Relaxed structures: Sn2Si4C5Ge

One point defect at a time was put into Sn2Si4C5Ge: C vacancy (site 2 of 5); Si vacancy (site 1 of 4). The perfect cell has 36 atoms. Its lattice was held, and the atoms relaxed.

A neutral C vacancy (site 2 of 5) in Sn2Si4C5Ge (P3m1), 36-atom cell, relaxed in PBE (GPAW):
{"group": "P31m", "cell": {"a": 5.855, "c": 16.999}, "sites": [["C", "1a", 0, 0, 0.0696], ["C", "1a", 0, 0, 0.6736], ["C", "2b", "1/3", "2/3", 0.0663], ["C", "2b", "1/3", "2/3", 0.3869], ["C", "2b", "1/3", "2/3", 0.6804], ["C", "3c", 0, 0.6067, 0.5337], ["C", "3c", 0, 0.6643, 0.2451], ["Ge", "3c", 0, 0.6718, 0.8621], ["Si", "1a", 0, 0, 0.423], ["Si", "1a", 0, 0, 0.7846], ["Si", "2b", "1/3", "2/3", 0.4993], ["Si", "2b", "1/3", "2/3", 0.7905], ["Si", "3c", 0, 0.6376, 0.3575], ["Si", "3c", 0, 0.6607, 0.6401], ["Sn", "1a", 0, 0, 0.2005], ["Sn", "2b", "1/3", "2/3", 0.1964], ["Sn", "3c", 0, 0.6692, 0.0194]]}

A neutral Si vacancy (site 1 of 4) in Sn2Si4C5Ge (P3m1), 36-atom cell, relaxed in PBE (GPAW):
{"group": "P31m", "cell": {"a": 5.855, "c": 16.999}, "sites": [["C", "1a", 0, 0, 0.0651], ["C", "1a", 0, 0, 0.3865], ["C", "1a", 0, 0, 0.6735], ["C", "2b", "1/3", "2/3", 0.0626], ["C", "2b", "1/3", "2/3", 0.3857], ["C", "2b", "1/3", "2/3", 0.6802], ["C", "3c", 0, 0.6626, 0.5331], ["C", "3c", 0, 0.6663, 0.2405], ["Ge", "3c", 0, 0.7324, 0.8561], ["Si", "1a", 0, 0, 0.5004], ["Si", "2b", "1/3", "2/3", 0.4984], ["Si", "2b", "1/3", "2/3", 0.7901], ["Si", "3c", 0, 0.6668, 0.3515], ["Si", "3c", 0, 0.6789, 0.6459], ["Sn", "1a", 0, 0, 0.1926], ["Sn", "2b", "1/3", "2/3", 0.1918], ["Sn", "3c", 0, 0.6685, 0.014]]}
